Relaxed structures: Al2NP

In Al2NP, every N atom was replaced by As or Sb. Each began in the structure of Al2NP, and the atoms and the lattice relaxed within its symmetry.

Al2NP (R-3m), relaxed in r2SCAN (our DFT code):
{"group": "R-3m", "cell": {"a": 3.152, "c": 16.5}, "sites": [["Al", "6c", 0, 0, 0.2367], ["N", "3b", 0, 0, 0.5], ["P", "3a", 0, 0, 0]]}

Al2NP (R-3m), relaxed in RPBE (SIESTA):
{"group": "R-3m", "cell": {"a": 3.196, "c": 16.691}, "sites": [["Al", "6c", 0, 0, 0.2371], ["N", "3b", 0, 0, 0.5], ["P", "3a", 0, 0, 0]]}

Al2AsP (R-3m), relaxed in r2SCAN (our DFT code):
{"group": "R-3m", "cell": {"a": 3.62, "c": 18.098}, "sites": [["Al", "6c", 0, 0, 0.2544], ["As", "3b", 0, 0, 0.5], ["P", "3a", 0, 0, 0]]}

Al2SbP (R-3m), relaxed in r2SCAN (our DFT code):
{"group": "R-3m", "cell": {"a": 3.71, "c": 19.698}, "sites": [["Al", "6c", 0, 0, 0.2633], ["P", "3a", 0, 0, 0], ["Sb", "3b", 0, 0, 0.5]]}

Al2SbP (R-3m), relaxed in RPBE (SIESTA):
{"group": "R-3m", "cell": {"a": 3.736, "c": 20.165}, "sites": [["Al", "6c", 0, 0, 0.2646], ["P", "3a", 0, 0, 0], ["Sb", "3b", 0, 0, 0.5]]}
